Relaxed structures: TaW3Se8

Biaxial strain was applied to TaW3Se8 in the (0001) plane. Positive strain is tensile. The atoms and the rest of the lattice relaxed, so that the only stress is the imposed one.

TaW3Se8 (P-6m2), -1.6% biaxial strain in the (0001) plane, relaxed in r2SCAN+rVV10 (VASP):
{"group": "P-6m2", "cell": {"a": 3.293, "c": 26.362}, "sites": [["Se", "2h", "1/3", "2/3", 0.0652], ["Se", "2h", "1/3", "2/3", 0.4366], ["Se", "2i", "2/3", "1/3", 0.1867], ["Se", "2i", "2/3", "1/3", 0.3135], ["Ta", "1e", "2/3", "1/3", 0], ["W", "1f", "2/3", "1/3", 0.5], ["W", "2h", "1/3", "2/3", 0.2501]]}

TaW3Se8 (P-6m2), -1.6% biaxial strain in the (0001) plane, relaxed in rev-vdW-DF2 (VASP):
{"group": "P-6m2", "cell": {"a": 3.287, "c": 26.218}, "sites": [["Se", "2h", "1/3", "2/3", 0.0664], ["Se", "2h", "1/3", "2/3", 0.4354], ["Se", "2i", "2/3", "1/3", 0.1854], ["Se", "2i", "2/3", "1/3", 0.3145], ["Ta", "1e", "2/3", "1/3", 0], ["W", "1f", "2/3", "1/3", 0.5], ["W", "2h", "1/3", "2/3", 0.2499]]}

TaW3Se8 (P-6m2), -0.8% biaxial strain in the (0001) plane, relaxed in r2SCAN+rVV10 (VASP):
{"group": "P-6m2", "cell": {"a": 3.32, "c": 26.269}, "sites": [["Se", "2h", "1/3", "2/3", 0.065], ["Se", "2h", "1/3", "2/3", 0.4367], ["Se", "2i", "2/3", "1/3", 0.187], ["Se", "2i", "2/3", "1/3", 0.3135], ["Ta", "1e", "2/3", "1/3", 0], ["W", "1f", "2/3", "1/3", 0.5], ["W", "2h", "1/3", "2/3", 0.2502]]}

TaW3Se8 (P-6m2), -0.8% biaxial strain in the (0001) plane, relaxed in rev-vdW-DF2 (VASP):
{"group": "P-6m2", "cell": {"a": 3.314, "c": 26.125}, "sites": [["Se", "2h", "1/3", "2/3", 0.0662], ["Se", "2h", "1/3", "2/3", 0.4356], ["Se", "2i", "2/3", "1/3", 0.1857], ["Se", "2i", "2/3", "1/3", 0.3145], ["Ta", "1e", "2/3", "1/3", 0], ["W", "1f", "2/3", "1/3", 0.5], ["W", "2h", "1/3", "2/3", 0.2501]]}

TaW3Se8 (P-6m2), +0.8% biaxial strain in the (0001) plane, relaxed in r2SCAN+rVV10 (VASP):
{"group": "P-6m2", "cell": {"a": 3.373, "c": 26.095}, "sites": [["Se", "2h", "1/3", "2/3", 0.0647], ["Se", "2h", "1/3", "2/3", 0.437], ["Se", "2i", "2/3", "1/3", 0.1875], ["Se", "2i", "2/3", "1/3", 0.3134], ["Ta", "1e", "2/3", "1/3", 0], ["W", "1f", "2/3", "1/3", 0.5], ["W", "2h", "1/3", "2/3", 0.2505]]}

TaW3Se8 (P-6m2), +0.8% biaxial strain in the (0001) plane, relaxed in rev-vdW-DF2 (VASP):
{"group": "P-6m2", "cell": {"a": 3.367, "c": 25.949}, "sites": [["Se", "2h", "1/3", "2/3", 0.0659], ["Se", "2h", "1/3", "2/3", 0.4359], ["Se", "2i", "2/3", "1/3", 0.1862], ["Se", "2i", "2/3", "1/3", 0.3144], ["Ta", "1e", "2/3", "1/3", 0], ["W", "1f", "2/3", "1/3", 0.5], ["W", "2h", "1/3", "2/3", 0.2503]]}

TaW3Se8 (P-6m2), +1.6% biaxial strain in the (0001) plane, relaxed in r2SCAN+rVV10 (VASP):
{"group": "P-6m2", "cell": {"a": 3.4, "c": 26.01}, "sites": [["Se", "2h", "1/3", "2/3", 0.0646], ["Se", "2h", "1/3", "2/3", 0.4372], ["Se", "2i", "2/3", "1/3", 0.1877], ["Se", "2i", "2/3", "1/3", 0.3134], ["Ta", "1e", "2/3", "1/3", 0], ["W", "1f", "2/3", "1/3", 0.5], ["W", "2h", "1/3", "2/3", 0.2506]]}

TaW3Se8 (P-6m2), +1.6% biaxial strain in the (0001) plane, relaxed in rev-vdW-DF2 (VASP):
{"group": "P-6m2", "cell": {"a": 3.394, "c": 25.865}, "sites": [["Se", "2h", "1/3", "2/3", 0.0657], ["Se", "2h", "1/3", "2/3", 0.4361], ["Se", "2i", "2/3", "1/3", 0.1865], ["Se", "2i", "2/3", "1/3", 0.3144], ["Ta", "1e", "2/3", "1/3", 0], ["W", "1f", "2/3", "1/3", 0.5], ["W", "2h", "1/3", "2/3", 0.2505]]}

TaW3Se8 (P-6m2), +1.6% biaxial strain in the (0001) plane, other dimensions held, relaxed in r2SCAN+rVV10 (VASP):
{"group": "P-6m2", "cell": {"a": 3.4, "c": 26.183}, "sites": [["Se", "2h", "1/3", "2/3", 0.0642], ["Se", "2h", "1/3", "2/3", 0.4376], ["Se", "2i", "2/3", "1/3", 0.1883], ["Se", "2i", "2/3", "1/3", 0.3132], ["Ta", "1e", "2/3", "1/3", 0], ["W", "1f", "2/3", "1/3", 0.5], ["W", "2h", "1/3", "2/3", 0.2507]]}

TaW3Se8 (P-6m2), +1.6% biaxial strain in the (0001) plane, other dimensions held, relaxed in rev-vdW-DF2 (VASP):
{"group": "P-6m2", "cell": {"a": 3.394, "c": 26.005}, "sites": [["Se", "2h", "1/3", "2/3", 0.0654], ["Se", "2h", "1/3", "2/3", 0.4364], ["Se", "2i", "2/3", "1/3", 0.1867], ["Se", "2i", "2/3", "1/3", 0.3139], ["Ta", "1e", "2/3", "1/3", 0], ["W", "1f", "2/3", "1/3", 0.5], ["W", "2h", "1/3", "2/3", 0.2503]]}
